Relaxed structures: CeTe

The outermost plane of Ce on both faces of a (110) film of CeTe was replaced by Y, La or Bi. The film has 6 atoms in its cell. They relaxed, at the in-plane lattice that an earlier step gave it.

A (110) film of CeTe, about 8 Å thick, spin-polarized, relaxed in LDA (VASP):
6
Lattice="3.7559 0 0 0 5.3117 0 0 0 18.3118" pbc="T T F"
Te 1.878 0 6.404
Ce 0 2.656 6.659
Ce 0 0 9.156
Te 1.878 2.656 9.156
Ce 0 2.656 11.653
Te 1.878 0 11.907

A (110) film of CeTe, about 8 Å thick, with Y for the outermost Ce, spin-polarized, relaxed in LDA (VASP):
6
Lattice="3.7559 0 0 0 5.3117 0 0 0 18.5027" pbc="T T F"
Te 1.878 0 6.562
Y 0 2.656 6.796
Ce 0 0 9.251
Te 1.878 2.656 9.251
Y 0 2.656 11.707
Te 1.878 0 11.941

A (110) film of CeTe, about 8 Å thick, with La for the outermost Ce, spin-polarized, relaxed in LDA (VASP):
6
Lattice="3.7559 0 0 0 5.3117 0 0 0 18.5027" pbc="T T F"
Te 1.878 0 6.498
La 0 2.656 6.668
Ce 0 0 9.251
Te 1.878 2.656 9.251
La 0 2.656 11.834
Te 1.878 0 12.005

A (110) film of CeTe, about 8 Å thick, with Bi for the outermost Ce, spin-polarized, relaxed in LDA (VASP):
6
Lattice="3.7559 0 0 0 5.3117 0 0 0 18.5027" pbc="T T F"
Te 1.878 0 6.667
Bi 0 2.656 6.675
Ce 0 0 9.251
Te 1.878 2.656 9.251
Te 1.878 0 11.836
Bi 0 2.656 11.828
